Relaxed structures: Cr

In pure Cr, every Cr atom was replaced by Co or Ni. Each began in the structure of Cr, and the atoms and the lattice relaxed within its symmetry.

Cr (Pm-3n), relaxed in r2SCAN (VASP):
{"group": "Pm-3n", "cell": {"a": 4.493}, "sites": [["Cr", "2a", 0, 0, 0], ["Cr", "6c", 0, 0.5, 0.25]]}

Cr (Pm-3n), relaxed in PBEsol (VASP):
{"group": "Pm-3n", "cell": {"a": 4.485}, "sites": [["Cr", "2a", 0, 0, 0], ["Cr", "6c", 0, 0.5, 0.25]]}

Cr (Pm-3n), relaxed in rSCAN (VASP):
{"group": "Pm-3n", "cell": {"a": 4.488}, "sites": [["Cr", "2a", 0, 0, 0], ["Cr", "6c", 0, 0.5, 0.25]]}

Cr (Pm-3n), relaxed in MS-PBEl (VASP):
{"group": "Pm-3n", "cell": {"a": 4.488}, "sites": [["Cr", "2a", 0, 0, 0], ["Cr", "6c", 0, 0.5, 0.25]]}

Ni (Pm-3n), spin-polarized, unstable to distortion according to a learned potential, relaxed in rSCAN (VASP):
{"group": "Pm-3n", "cell": {"a": 4.404}, "sites": [["Ni", "2a", 0, 0, 0], ["Ni", "6c", 0, 0.5, 0.25]]}

Ni (Pm-3n), spin-polarized, unstable to distortion according to a learned potential, relaxed in MS-PBEl (VASP):
{"group": "Pm-3n", "cell": {"a": 4.424}, "sites": [["Ni", "2a", 0, 0, 0], ["Ni", "6c", 0, 0.5, 0.25]]}
